Relaxed structures: Pt3TeSSe4

Biaxial strain was applied to Pt3TeSSe4 in the (0001) plane. Positive strain is tensile. The atoms and the rest of the lattice relaxed, so that the only stress is the imposed one.

Pt3TeSSe4 (P3m1), relaxed in r2SCAN+D3(BJ):
{"group": "P3m1", "cell": {"a": 3.754, "c": 15.61}, "sites": [["Pt", "1c", "2/3", "1/3", 0.3233], ["Pt", "1c", "2/3", "1/3", 0.6874], ["Pt", "1c", "2/3", "1/3", 0.995], ["S", "1a", 0, 0, 0.7637], ["Se", "1a", 0, 0, 0.077], ["Se", "1a", 0, 0, 0.4057], ["Se", "1b", "1/3", "2/3", 0.2409], ["Se", "1b", "1/3", "2/3", 0.913], ["Te", "1b", "1/3", "2/3", 0.594]]}

Pt3TeSSe4 (P3m1), -1% biaxial strain in the (0001) plane, relaxed in r2SCAN+D3(BJ):
{"group": "P3m1", "cell": {"a": 3.716, "c": 15.964}, "sites": [["Pt", "1c", "2/3", "1/3", 0.3221], ["Pt", "1c", "2/3", "1/3", 0.6896], ["Pt", "1c", "2/3", "1/3", 0.9939], ["S", "1a", 0, 0, 0.7651], ["Se", "1a", 0, 0, 0.0756], ["Se", "1a", 0, 0, 0.4041], ["Se", "1b", "1/3", "2/3", 0.2405], ["Se", "1b", "1/3", "2/3", 0.9127], ["Te", "1b", "1/3", "2/3", 0.5964]]}

Pt3TeSSe4 (P3m1), -1% biaxial strain in the (0001) plane, relaxed in rVV10:
{"group": "P3m1", "cell": {"a": 3.809, "c": 15.773}, "sites": [["Pt", "1c", "2/3", "1/3", 0.325], ["Pt", "1c", "2/3", "1/3", 0.6848], ["Pt", "1c", "2/3", "1/3", 0.9959], ["S", "1a", 0, 0, 0.7627], ["Se", "1a", 0, 0, 0.0799], ["Se", "1a", 0, 0, 0.4093], ["Se", "1b", "1/3", "2/3", 0.2407], ["Se", "1b", "1/3", "2/3", 0.9121], ["Te", "1b", "1/3", "2/3", 0.5896]]}

Pt3TeSSe4 (P3m1), -1% biaxial strain in the (0001) plane, relaxed in HSE06+D3(BJ) (doubtful: it relaxed to a cell whose proportions differ from the given one's by over 8%):
{"group": "P3m1", "cell": {"a": 3.704, "c": 14.521}, "sites": [["Pt", "1c", "2/3", "1/3", 0.327], ["Pt", "1c", "2/3", "1/3", 0.6826], ["Pt", "1c", "2/3", "1/3", 0.9968], ["S", "1a", 0, 0, 0.7639], ["Se", "1a", 0, 0, 0.0841], ["Se", "1a", 0, 0, 0.4144], ["Se", "1b", "1/3", "2/3", 0.2388], ["Se", "1b", "1/3", "2/3", 0.9092], ["Te", "1b", "1/3", "2/3", 0.5833]]}

Pt3TeSSe4 (P3m1), +1% biaxial strain in the (0001) plane, relaxed in r2SCAN+D3(BJ):
{"group": "P3m1", "cell": {"a": 3.791, "c": 15.264}, "sites": [["Pt", "1c", "2/3", "1/3", 0.3252], ["Pt", "1c", "2/3", "1/3", 0.6846], ["Pt", "1c", "2/3", "1/3", 0.9958], ["S", "1a", 0, 0, 0.7618], ["Se", "1a", 0, 0, 0.0783], ["Se", "1a", 0, 0, 0.408], ["Se", "1b", "1/3", "2/3", 0.242], ["Se", "1b", "1/3", "2/3", 0.9131], ["Te", "1b", "1/3", "2/3", 0.591]]}

Pt3TeSSe4 (P3m1), +1% biaxial strain in the (0001) plane, relaxed in rVV10:
{"group": "P3m1", "cell": {"a": 3.886, "c": 15.235}, "sites": [["Pt", "1c", "2/3", "1/3", 0.327], ["Pt", "1c", "2/3", "1/3", 0.6818], ["Pt", "1c", "2/3", "1/3", 0.9968], ["S", "1a", 0, 0, 0.7606], ["Se", "1a", 0, 0, 0.081], ["Se", "1a", 0, 0, 0.4114], ["Se", "1b", "1/3", "2/3", 0.2419], ["Se", "1b", "1/3", "2/3", 0.9125], ["Te", "1b", "1/3", "2/3", 0.587]]}

Pt3TeSSe4 (P3m1), +1% biaxial strain in the (0001) plane, relaxed in HSE06+D3(BJ) (doubtful: it relaxed to a cell whose proportions differ from the given one's by over 8%):
{"group": "P3m1", "cell": {"a": 3.779, "c": 14.057}, "sites": [["Pt", "1c", "2/3", "1/3", 0.3285], ["Pt", "1c", "2/3", "1/3", 0.6804], ["Pt", "1c", "2/3", "1/3", 0.9975], ["S", "1a", 0, 0, 0.7619], ["Se", "1a", 0, 0, 0.0847], ["Se", "1a", 0, 0, 0.4157], ["Se", "1b", "1/3", "2/3", 0.24], ["Se", "1b", "1/3", "2/3", 0.9098], ["Te", "1b", "1/3", "2/3", 0.5816]]}

Pt3TeSSe4 (P3m1), +2% biaxial strain in the (0001) plane, relaxed in r2SCAN+D3(BJ):
{"group": "P3m1", "cell": {"a": 3.829, "c": 14.93}, "sites": [["Pt", "1c", "2/3", "1/3", 0.3268], ["Pt", "1c", "2/3", "1/3", 0.6822], ["Pt", "1c", "2/3", "1/3", 0.9966], ["S", "1a", 0, 0, 0.7603], ["Se", "1a", 0, 0, 0.0796], ["Se", "1a", 0, 0, 0.41], ["Se", "1b", "1/3", "2/3", 0.2429], ["Se", "1b", "1/3", "2/3", 0.9133], ["Te", "1b", "1/3", "2/3", 0.5884]]}

Pt3TeSSe4 (P3m1), +2% biaxial strain in the (0001) plane, relaxed in rVV10:
{"group": "P3m1", "cell": {"a": 3.924, "c": 14.999}, "sites": [["Pt", "1c", "2/3", "1/3", 0.3275], ["Pt", "1c", "2/3", "1/3", 0.6809], ["Pt", "1c", "2/3", "1/3", 0.9971], ["S", "1a", 0, 0, 0.7599], ["Se", "1a", 0, 0, 0.0813], ["Se", "1a", 0, 0, 0.4119], ["Se", "1b", "1/3", "2/3", 0.2424], ["Se", "1b", "1/3", "2/3", 0.9127], ["Te", "1b", "1/3", "2/3", 0.5863]]}

Pt3TeSSe4 (P3m1), +2% biaxial strain in the (0001) plane, relaxed in HSE06+D3(BJ):
{"group": "P3m1", "cell": {"a": 3.816, "c": 13.855}, "sites": [["Pt", "1c", "2/3", "1/3", 0.3288], ["Pt", "1c", "2/3", "1/3", 0.6798], ["Pt", "1c", "2/3", "1/3", 0.9977], ["S", "1a", 0, 0, 0.7613], ["Se", "1a", 0, 0, 0.0847], ["Se", "1a", 0, 0, 0.4159], ["Se", "1b", "1/3", "2/3", 0.2404], ["Se", "1b", "1/3", "2/3", 0.9101], ["Te", "1b", "1/3", "2/3", 0.5813]]}

Pt3TeSSe4 (P3m1), +2% biaxial strain in the (0001) plane, other dimensions held, relaxed in r2SCAN+D3(BJ):
{"group": "P3m1", "cell": {"a": 3.829, "c": 15.611}, "sites": [["Pt", "1c", "2/3", "1/3", 0.3235], ["Pt", "1c", "2/3", "1/3", 0.6865], ["Pt", "1c", "2/3", "1/3", 0.9953], ["S", "1a", 0, 0, 0.7614], ["Se", "1a", 0, 0, 0.0752], ["Se", "1a", 0, 0, 0.4037], ["Se", "1b", "1/3", "2/3", 0.2431], ["Se", "1b", "1/3", "2/3", 0.9153], ["Te", "1b", "1/3", "2/3", 0.5961]]}

Pt3TeSSe4 (P3m1), +2% biaxial strain in the (0001) plane, other dimensions held, relaxed in rVV10:
{"group": "P3m1", "cell": {"a": 3.924, "c": 15.491}, "sites": [["Pt", "1c", "2/3", "1/3", 0.3265], ["Pt", "1c", "2/3", "1/3", 0.6822], ["Pt", "1c", "2/3", "1/3", 0.9966], ["S", "1a", 0, 0, 0.7592], ["Se", "1a", 0, 0, 0.0787], ["Se", "1a", 0, 0, 0.4088], ["Se", "1b", "1/3", "2/3", 0.2436], ["Se", "1b", "1/3", "2/3", 0.9143], ["Te", "1b", "1/3", "2/3", 0.5899]]}

Pt3TeSSe4 (P3m1), +2% biaxial strain in the (0001) plane, other dimensions held, relaxed in HSE06+D3(BJ) (doubtful: it relaxed to a cell whose proportions differ from the given one's by over 8%):
{"group": "P3m1", "cell": {"a": 3.816, "c": 14.28}, "sites": [["Pt", "1c", "2/3", "1/3", 0.3285], ["Pt", "1c", "2/3", "1/3", 0.6801], ["Pt", "1c", "2/3", "1/3", 0.9975], ["S", "1a", 0, 0, 0.7599], ["Se", "1a", 0, 0, 0.0827], ["Se", "1a", 0, 0, 0.4138], ["Se", "1b", "1/3", "2/3", 0.2421], ["Se", "1b", "1/3", "2/3", 0.9118], ["Te", "1b", "1/3", "2/3", 0.5836]]}
